Relaxed structures: In3AlP2As2

The amount of Ge in In3AlP2As2 was varied, by putting it in place of one As atom (next to 3 Al and 1 In) in cells of 32 and 16 atoms. In each cell the atoms and the lattice relaxed.

Ge substituting for As (next to 3 Al and 1 In) in In3AlP2As2 (R3m), 12.5% Ge, spin-polarized, relaxed in PBE (VASP):
{"group": "R3m", "cell": {"a": 8.415, "c": 41.456}, "sites": [["Al", "3a", 0, 0, 0.7493], ["Al", "9b", 0.0016, 0.5008, 0.7493], ["As", "3a", 0, 0, 0.8093], ["As", "9b", 0.0006, 0.5003, 0.0648], ["As", "9b", 0.168, 0.336, 0.1426], ["Ge", "3a", 0, 0, 0.0657], ["In", "3a", 0, 0, 0.0023], ["In", "3a", 0, 0, 0.2504], ["In", "3a", 0, 0, 0.5016], ["In", "9b", 0.1669, 0.3339, 0.5837], ["In", "9b", 0.167, 0.334, 0.8337], ["In", "9b", 0.1676, 0.3351, 0.3332], ["P", "3a", 0, 0, 0.3126], ["P", "3a", 0, 0, 0.563], ["P", "9b", 0.1667, 0.3334, 0.8957], ["P", "9b", 0.1677, 0.3354, 0.6456]]}

Ge substituting for As (next to 3 Al and 1 In) in In3AlP2As2 (R3m), 25% Ge, relaxed in PBE (VASP):
16
Lattice="4.2128 0 0 2.1064 -3.6484 0 2.1064 1.2161 -27.6897" pbc="T T T"
As 6.319 -1.216 -26.689
Al 6.319 -1.216 -24.215
As 4.213 0 -23.468
In 4.213 0 -20.782
P 4.213 -2.432 -19.919
In 4.213 -2.432 -17.337
P 6.319 -1.216 -16.478
In 6.319 -1.216 -13.899
As 4.213 0 -12.888
Al 4.213 0 -10.408
Ge 4.213 -2.432 -9.588
In 4.213 -2.432 -6.914
P 2.106 -1.216 -6.002
In 2.106 -1.216 -3.444
P 4.213 0 -2.563
In 0 0 -0.003
